Relaxed structures: Cd2B2O5

In Cd2B2O5, one Cd atom in 8 (site 2 of 2) was replaced by Al, Cu or Zn. All runs used one cell of 36 atoms, in which the atoms and the lattice relaxed.

Cd2B2O5 (P-1), relaxed in r2SCAN:
{"group": "P-1", "cell": {"a": 3.45, "b": 6.372, "c": 9.967, "alpha": 105.73, "beta": 90.79, "gamma": 91.81}, "sites": [["B", "2i", 0.3228, 0.8746, 0.1813], ["B", "2i", 0.3284, 0.3273, 0.6559], ["Cd", "2i", 0.2258, 0.3474, 0.0924], ["Cd", "2i", 0.2494, 0.7763, 0.6256], ["O", "2i", 0.2009, 0.0803, 0.198], ["O", "2i", 0.257, 0.2919, 0.5176], ["O", "2i", 0.2713, 0.705, 0.0645], ["O", "2i", 0.2735, 0.5239, 0.7495], ["O", "2i", 0.4765, 0.1526, 0.6999]]}

Cd2B2O5 (P-1), relaxed in PBEsol:
{"group": "P-1", "cell": {"a": 3.442, "b": 6.369, "c": 9.951, "alpha": 105.82, "beta": 90.88, "gamma": 91.86}, "sites": [["B", "2i", 0.3235, 0.8755, 0.1811], ["B", "2i", 0.3275, 0.3266, 0.6557], ["Cd", "2i", 0.2272, 0.3477, 0.0924], ["Cd", "2i", 0.2485, 0.7746, 0.6258], ["O", "2i", 0.2018, 0.0822, 0.1981], ["O", "2i", 0.2583, 0.2916, 0.5164], ["O", "2i", 0.2688, 0.7042, 0.0638], ["O", "2i", 0.2732, 0.5247, 0.7496], ["O", "2i", 0.4724, 0.1511, 0.7001]]}

Al substituting for Cd (site 2 of 2) in Cd2B2O5 (P-1), 1 in 8, relaxed in r2SCAN:
36
Lattice="-6.8763 -0.0859 0.0376 -3.3046 -6.3914 0.0473 -0.3598 3.649 9.4362" pbc="T T T"
O -5.835 -2.261 0.705
O -2.461 -2.146 0.662
Cd -9.343 -4.592 0.947
Cd -5.926 -4.515 0.904
B -5.719 -1.468 1.816
B -2.396 -1.367 1.766
O -6.202 -0.208 1.901
O -2.801 -0.071 1.867
O -7.778 -4.093 2.593
O -4.198 -4.093 2.551
O -5.035 -1.91 2.984
O -1.874 -1.855 2.99
B -4.382 -3.081 3.428
B -8.256 -3.178 3.467
Cd -1.007 0.312 3.497
Cd -4.381 0.298 3.568
O -8.264 -3.359 4.834
O -4.059 -3.111 4.774
O -6.178 0.095 4.817
O -2.692 0.878 4.883
Cd -6.198 -3.12 5.78
Al -9.599 -3.317 6.131
B -6.007 0.178 6.137
B -2.496 0.542 6.186
O -2.043 -0.738 6.478
O -5.591 -1.035 6.745
O -6.202 1.35 6.833
O -2.714 1.487 7.152
O -8.222 -2.797 7.401
O -4.004 -2.652 7.385
B -8.343 -1.448 7.643
B -4.634 -1.47 7.692
Cd -4.503 1.692 8.591
Cd -7.903 1.665 8.682
O -8.002 -0.776 8.768
O -4.484 -0.746 8.826

Al substituting for Cd (site 2 of 2) in Cd2B2O5 (P-1), 1 in 8, relaxed in PBEsol:
36
Lattice="-6.8775 -0.08 0.0493 -3.2999 -6.3786 0.0509 -0.3791 3.6466 9.4208" pbc="T T T"
O -2.46 -2.121 0.646
O -5.844 -2.239 0.689
Cd -5.921 -4.484 0.918
Cd -9.34 -4.556 0.965
B -5.712 -1.433 1.8
B -2.394 -1.342 1.76
O -6.213 -0.178 1.89
O -2.794 -0.04 1.864
O -4.205 -4.074 2.544
O -7.783 -4.076 2.601
O -4.995 -1.864 2.953
O -1.877 -1.837 2.985
B -4.371 -3.046 3.416
B -8.263 -3.155 3.477
Cd -0.999 0.331 3.489
Cd -4.38 0.32 3.572
O -8.266 -3.34 4.849
O -4.06 -3.076 4.768
O -6.174 0.08 4.806
O -2.683 0.857 4.873
Cd -6.191 -3.131 5.761
Al -9.609 -3.29 6.145
B -6.02 0.169 6.135
B -2.52 0.516 6.184
O -2.107 -0.78 6.494
O -5.618 -1.049 6.752
O -6.224 1.345 6.831
O -2.734 1.478 7.143
O -8.241 -2.81 7.439
O -4.031 -2.671 7.403
B -8.368 -1.457 7.671
B -4.658 -1.479 7.699
Cd -4.522 1.668 8.572
Cd -7.924 1.653 8.667
O -8.012 -0.761 8.783
O -4.502 -0.742 8.833

Cu substituting for Cd (site 2 of 2) in Cd2B2O5 (P-1), 1 in 8, spin-polarized, relaxed in r2SCAN:
36
Lattice="-6.8159 -0.0227 -0.0056 -3.2166 -6.4037 0.0189 -0.3307 3.6892 9.4359" pbc="T T T"
O -5.803 -2.138 0.639
O -2.429 -2.058 0.592
Cd -5.887 -4.428 0.896
Cd -2.472 -4.45 0.877
B -5.667 -1.351 1.744
B -2.332 -1.299 1.713
O -6.139 -0.086 1.861
O -2.741 -0.01 1.853
O -7.671 -4.026 2.432
O -4.181 -4.034 2.459
O -4.971 -1.815 2.887
O -1.756 -1.817 2.902
B -8.08 -3.081 3.326
B -4.381 -3.017 3.344
Cd -0.96 0.392 3.524
Cd -4.38 0.405 3.556
O -8.016 -3.303 4.67
O -4.132 -3.099 4.681
O -6.118 0.175 4.868
O -2.672 0.773 4.87
Cd -6.097 -3.115 5.775
Cu -9.451 -3.077 5.986
B -5.896 0.162 6.199
B -2.418 0.503 6.177
O -1.872 -0.725 6.509
O -5.388 -1.09 6.67
O -6.077 1.21 7.03
O -2.662 1.469 7.114
O -7.902 -2.722 7.384
O -3.906 -2.681 7.534
B -8.141 -1.396 7.626
B -4.546 -1.494 7.723
Cd -7.767 1.695 8.536
Cd -4.446 1.724 8.506
O -7.901 -0.727 8.788
O -4.461 -0.717 8.839

Cu substituting for Cd (site 2 of 2) in Cd2B2O5 (P-1), 1 in 8, spin-polarized, relaxed in PBEsol:
36
Lattice="-6.8003 -0.0188 0.005 -3.2056 -6.3992 0.0334 -0.3467 3.6738 9.4111" pbc="T T T"
O -5.796 -2.136 0.645
O -2.436 -2.052 0.589
Cd -5.867 -4.422 0.909
Cd -2.461 -4.445 0.881
B -5.643 -1.339 1.748
B -2.33 -1.291 1.716
O -6.117 -0.069 1.869
O -2.722 0.008 1.862
O -7.652 -4.025 2.436
O -4.164 -4.032 2.465
O -4.925 -1.796 2.882
O -1.757 -1.815 2.907
B -8.071 -3.08 3.334
B -4.36 -3.007 3.349
Cd -0.961 0.407 3.516
Cd -4.382 0.422 3.56
O -8.016 -3.326 4.68
O -4.134 -3.097 4.695
O -6.115 0.132 4.859
O -2.67 0.783 4.855
Cd -6.098 -3.131 5.765
Cu -9.442 -3.081 5.995
B -5.905 0.13 6.197
B -2.421 0.502 6.166
O -1.881 -0.73 6.495
O -5.407 -1.127 6.677
O -6.08 1.189 7.023
O -2.668 1.475 7.104
O -7.912 -2.739 7.374
O -3.889 -2.697 7.545
B -8.142 -1.405 7.622
B -4.547 -1.514 7.725
Cd -7.764 1.683 8.528
Cd -4.457 1.709 8.485
O -7.893 -0.738 8.79
O -4.463 -0.723 8.838

Zn substituting for Cd (site 2 of 2) in Cd2B2O5 (P-1), 1 in 8, relaxed in r2SCAN:
36
Lattice="-6.8249 -0.0176 -0.0149 -3.2163 -6.3608 -0.0085 -0.3213 3.7 9.5082" pbc="T T T"
O -5.816 -2.106 0.603
O -2.415 -2.058 0.598
Cd -5.912 -4.399 0.875
Cd -2.479 -4.405 0.877
B -5.709 -1.33 1.719
B -2.331 -1.297 1.718
O -6.192 -0.071 1.839
O -2.78 -0.022 1.85
O -7.684 -4.005 2.444
O -4.226 -4.006 2.439
O -5.04 -1.799 2.877
O -1.735 -1.793 2.902
B -8.043 -3.04 3.34
B -4.441 -2.998 3.33
Cd -0.97 0.384 3.537
Cd -4.366 0.378 3.554
O -7.936 -3.201 4.685
O -4.177 -3.078 4.662
O -6.116 0.308 4.865
O -2.676 0.637 4.909
Cd -6.06 -3.063 5.866
Zn -9.463 -3.143 5.987
B -5.865 0.298 6.186
B -2.427 0.408 6.221
O -8.736 -0.854 6.576
O -5.339 -0.92 6.678
O -6.062 1.387 6.988
O -2.64 1.401 7.137
O -7.676 -2.662 7.543
O -3.995 -2.613 7.56
B -8.08 -1.38 7.713
B -4.561 -1.392 7.757
Cd -7.791 1.747 8.59
Cd -4.414 1.735 8.582
O -7.901 -0.623 8.837
O -4.467 -0.636 8.887

Zn substituting for Cd (site 2 of 2) in Cd2B2O5 (P-1), 1 in 8, relaxed in PBEsol:
36
Lattice="-6.8086 -0.0116 -0.0098 -3.2031 -6.3505 0.0005 -0.3309 3.6862 9.4903" pbc="T T T"
O -5.807 -2.102 0.603
O -2.416 -2.053 0.594
Cd -5.89 -4.388 0.88
Cd -2.469 -4.397 0.879
B -5.692 -1.317 1.72
B -2.329 -1.288 1.719
O -6.181 -0.055 1.842
O -2.773 -0.006 1.853
O -7.667 -3.999 2.443
O -4.215 -4.003 2.44
O -5.009 -1.781 2.873
O -1.731 -1.785 2.904
B -8.029 -3.031 3.343
B -4.427 -2.988 3.333
Cd -0.969 0.396 3.532
Cd -4.359 0.394 3.552
O -7.925 -3.203 4.693
O -4.175 -3.076 4.672
O -6.102 0.287 4.853
O -2.671 0.646 4.896
Cd -6.056 -3.07 5.857
Zn -9.445 -3.153 5.995
B -5.86 0.278 6.18
B -2.424 0.41 6.212
O -8.72 -0.848 6.571
O -5.34 -0.945 6.677
O -6.055 1.373 6.982
O -2.638 1.41 7.13
O -7.675 -2.673 7.529
O -3.966 -2.623 7.565
B -8.069 -1.382 7.708
B -4.548 -1.403 7.754
Cd -7.783 1.74 8.584
Cd -4.415 1.73 8.57
O -7.882 -0.626 8.839
O -4.456 -0.634 8.883
